Relaxed structures: Co3Ni5

In Co3Ni5, a fraction x of the Ni atoms was replaced by Cu. Every composition used one cell of 8 atoms with 5 of these sites, and the atoms and the lattice relaxed.

Co3CuNi4 (P2/m), spin-polarized, relaxed in PBEsol:
{"group": "P2/m", "cell": {"a": 4.913, "b": 3.483, "c": 5.457, "beta": 115.82}, "sites": [["Co", "1a", 0, 0, 0], ["Co", "2n", 0.1172, 0.5, 0.745], ["Cu", "1d", 0.5, 0, 0], ["Ni", "2m", 0.2452, 0, 0.4941], ["Ni", "2n", 0.3735, 0.5, 0.2486]]}

Co3Cu5 (P2/m), spin-polarized, relaxed in PBEsol:
{"group": "P2/m", "cell": {"a": 5.028, "b": 3.515, "c": 5.459, "beta": 114.4}, "sites": [["Co", "1a", 0, 0, 0], ["Co", "2n", 0.1071, 0.5, 0.7475], ["Cu", "1d", 0.5, 0, 0], ["Cu", "2m", 0.2487, 0, 0.4998], ["Cu", "2n", 0.3831, 0.5, 0.2484]]}
